Relaxed structures: Ga2Al2NP3

One point defect at a time was put into Ga2Al2NP3: P-on-N antisite; P vacancy (next to 3 Al and 1 Ga); Al-on-P antisite (next to 3 Al and 1 Ga). The perfect cell has 32 atoms. Its lattice was held, and the atoms relaxed.

A neutral P-on-N antisite in Ga2Al2NP3 (R3m), 32-atom cell, relaxed in r2SCAN:
{"group": "R3m", "cell": {"a": 7.364, "c": 36.16}, "sites": [["Al", "3a", 0, 0, 0.2574], ["Al", "3a", 0, 0, 0.998], ["Al", "9b", 0.0393, 0.5196, 0.2564], ["Al", "9b", 0.1693, 0.3386, 0.3242], ["Ga", "3a", 0, 0, 0.499], ["Ga", "3a", 0, 0, 0.7487], ["Ga", "9b", 0.0016, 0.5008, 0.5031], ["Ga", "9b", 0.1672, 0.3343, 0.0809], ["N", "9b", 0.1754, 0.3507, 0.2717], ["P", "3a", 0, 0, 0.1933], ["P", "3a", 0, 0, 0.4363], ["P", "3a", 0, 0, 0.684], ["P", "3a", 0, 0, 0.935], ["P", "9b", 0.0085, 0.5043, 0.1917], ["P", "9b", 0.1675, 0.335, 0.7716], ["P", "9b", 0.1707, 0.3414, 0.0166]]}

A neutral P-on-N antisite in Ga2Al2NP3 (R3m), 32-atom cell, relaxed in PBEsol:
{"group": "R3m", "cell": {"a": 7.349, "c": 36.121}, "sites": [["Al", "3a", 0, 0, 0.0026], ["Al", "3a", 0, 0, 0.7419], ["Al", "9b", 0.0051, 0.5025, 0.0093], ["Al", "9b", 0.187, 0.374, 0.0768], ["Ga", "3a", 0, 0, 0.2512], ["Ga", "3a", 0, 0, 0.5014], ["Ga", "9b", 0.0001, 0.5001, 0.2526], ["Ga", "9b", 0.1673, 0.3346, 0.83], ["N", "9b", 0.0162, 0.5081, 0.0618], ["P", "3a", 0, 0, 0.0659], ["P", "3a", 0, 0, 0.3159], ["P", "3a", 0, 0, 0.564], ["P", "3a", 0, 0, 0.8063], ["P", "9b", 0.0018, 0.5009, 0.5615], ["P", "9b", 0.0079, 0.504, 0.3167], ["P", "9b", 0.1713, 0.3427, 0.1416]]}

A neutral P-on-N antisite in Ga2Al2NP3 (R3m), 32-atom cell, relaxed in r2SCAN+D3(BJ):
{"group": "R3m", "cell": {"a": 7.33, "c": 36.027}, "sites": [["Al", "3a", 0, 0, 0.0021], ["Al", "3a", 0, 0, 0.7424], ["Al", "9b", 0.005, 0.5025, 0.0092], ["Al", "9b", 0.1863, 0.3725, 0.077], ["Ga", "3a", 0, 0, 0.2513], ["Ga", "3a", 0, 0, 0.5011], ["Ga", "9b", 0.0007, 0.5004, 0.2525], ["Ga", "9b", 0.1674, 0.3347, 0.8302], ["N", "9b", 0.0162, 0.5081, 0.0617], ["P", "3a", 0, 0, 0.0652], ["P", "3a", 0, 0, 0.316], ["P", "3a", 0, 0, 0.5637], ["P", "3a", 0, 0, 0.8065], ["P", "9b", 0.0016, 0.5008, 0.5617], ["P", "9b", 0.0081, 0.5041, 0.3166], ["P", "9b", 0.171, 0.342, 0.1416]]}

A neutral P vacancy (next to 3 Al and 1 Ga) in Ga2Al2NP3 (R3m), 32-atom cell, relaxed in r2SCAN:
{"group": "R3m", "cell": {"a": 7.364, "c": 36.16}, "sites": [["Al", "3a", 0, 0, 0.4907], ["Al", "3a", 0, 0, 0.7586], ["Al", "9b", 0.0011, 0.5005, 0.7586], ["Al", "9b", 0.1736, 0.3472, 0.8246], ["Ga", "3a", 0, 0, 0.0027], ["Ga", "3a", 0, 0, 0.24], ["Ga", "9b", 0.0021, 0.501, 0.2481], ["Ga", "9b", 0.0026, 0.5013, 0.002], ["N", "3a", 0, 0, 0.4386], ["N", "9b", 0.1696, 0.3391, 0.7725], ["P", "3a", 0, 0, 0.6926], ["P", "3a", 0, 0, 0.9379], ["P", "9b", 0.0002, 0.5001, 0.183], ["P", "9b", 0.008, 0.504, 0.9366], ["P", "9b", 0.1667, 0.3335, 0.0267]]}

A neutral P vacancy (next to 3 Al and 1 Ga) in Ga2Al2NP3 (R3m), 32-atom cell, relaxed in PBEsol:
{"group": "R3m", "cell": {"a": 7.349, "c": 36.121}, "sites": [["Al", "3a", 0, 0, 0.241], ["Al", "3a", 0, 0, 0.5094], ["Al", "9b", 0.015, 0.5075, 0.5085], ["Al", "9b", 0.1671, 0.3342, 0.5744], ["Ga", "3a", 0, 0, 0.7623], ["Ga", "3a", 0, 0, 0.9973], ["Ga", "9b", 0.1681, 0.3363, 0.085], ["Ga", "9b", 0.1684, 0.3367, 0.3315], ["N", "3a", 0, 0, 0.5617], ["N", "9b", 0.0068, 0.5034, 0.5608], ["P", "3a", 0, 0, 0.062], ["P", "3a", 0, 0, 0.3076], ["P", "9b", 0.0001, 0.5001, 0.3065], ["P", "9b", 0.1668, 0.3336, 0.1501], ["P", "9b", 0.1724, 0.3448, 0.397]]}

A neutral P vacancy (next to 3 Al and 1 Ga) in Ga2Al2NP3 (R3m), 32-atom cell, relaxed in r2SCAN+D3(BJ):
{"group": "R3m", "cell": {"a": 7.33, "c": 36.027}, "sites": [["Al", "3a", 0, 0, 0.2413], ["Al", "3a", 0, 0, 0.5093], ["Al", "9b", 0.016, 0.508, 0.5086], ["Al", "9b", 0.1671, 0.3342, 0.5747], ["Ga", "3a", 0, 0, 0.7607], ["Ga", "3a", 0, 0, 0.9973], ["Ga", "9b", 0.1678, 0.3356, 0.0853], ["Ga", "9b", 0.168, 0.3361, 0.3314], ["N", "3a", 0, 0, 0.5614], ["N", "9b", 0.0059, 0.5029, 0.5608], ["P", "3a", 0, 0, 0.062], ["P", "3a", 0, 0, 0.3073], ["P", "9b", 0.0001, 0.5001, 0.817], ["P", "9b", 0.0002, 0.5001, 0.3065], ["P", "9b", 0.1712, 0.3423, 0.3968]]}

A neutral Al-on-P antisite (next to 3 Al and 1 Ga) in Ga2Al2NP3 (R3m), 32-atom cell, spin-polarized, relaxed in r2SCAN:
{"group": "R3m", "cell": {"a": 7.364, "c": 36.16}, "sites": [["Al", "3a", 0, 0, 0.1868], ["Al", "3a", 0, 0, 0.4905], ["Al", "3a", 0, 0, 0.7559], ["Al", "9b", 0.0132, 0.5066, 0.4871], ["Al", "9b", 0.1682, 0.3365, 0.091], ["Ga", "3a", 0, 0, 0.0031], ["Ga", "3a", 0, 0, 0.2519], ["Ga", "9b", 0.0001, 0.5, 0.2483], ["Ga", "9b", 0.1677, 0.3354, 0.3365], ["N", "3a", 0, 0, 0.4384], ["N", "9b", 0.0117, 0.5059, 0.4357], ["P", "3a", 0, 0, 0.6927], ["P", "3a", 0, 0, 0.9383], ["P", "9b", 0.0006, 0.5003, 0.1829], ["P", "9b", 0.167, 0.3339, 0.0265], ["P", "9b", 0.1682, 0.3364, 0.2727]]}

A neutral Al-on-P antisite (next to 3 Al and 1 Ga) in Ga2Al2NP3 (R3m), 32-atom cell, spin-polarized, relaxed in PBEsol:
{"group": "R3m", "cell": {"a": 7.349, "c": 36.121}, "sites": [["Al", "3a", 0, 0, 0.244], ["Al", "3a", 0, 0, 0.5096], ["Al", "3a", 0, 0, 0.813], ["Al", "9b", 0.0026, 0.5013, 0.2419], ["Al", "9b", 0.173, 0.346, 0.8465], ["Ga", "3a", 0, 0, 0.7476], ["Ga", "3a", 0, 0, 0.9968], ["Ga", "9b", 0.0004, 0.5002, 0.7519], ["Ga", "9b", 0.0019, 0.5009, 0.9967], ["N", "3a", 0, 0, 0.5619], ["N", "9b", 0.1724, 0.3448, 0.8981], ["P", "3a", 0, 0, 0.0616], ["P", "3a", 0, 0, 0.3073], ["P", "9b", 0.0007, 0.5003, 0.3067], ["P", "9b", 0.0038, 0.5019, 0.0607], ["P", "9b", 0.1668, 0.3335, 0.1503]]}

A neutral Al-on-P antisite (next to 3 Al and 1 Ga) in Ga2Al2NP3 (R3m), 32-atom cell, spin-polarized, relaxed in r2SCAN+D3(BJ):
{"group": "R3m", "cell": {"a": 7.33, "c": 36.027}, "sites": [["Al", "3a", 0, 0, 0.244], ["Al", "3a", 0, 0, 0.5095], ["Al", "3a", 0, 0, 0.813], ["Al", "9b", 0.0026, 0.5013, 0.2423], ["Al", "9b", 0.1729, 0.3459, 0.8463], ["Ga", "3a", 0, 0, 0.7479], ["Ga", "3a", 0, 0, 0.997], ["Ga", "9b", 0.002, 0.501, 0.9968], ["Ga", "9b", 0.1667, 0.3333, 0.0851], ["N", "3a", 0, 0, 0.5617], ["N", "9b", 0.1722, 0.3443, 0.8977], ["P", "3a", 0, 0, 0.0617], ["P", "3a", 0, 0, 0.3072], ["P", "9b", 0.0005, 0.5003, 0.3068], ["P", "9b", 0.0034, 0.5017, 0.0607], ["P", "9b", 0.1669, 0.3338, 0.1504]]}
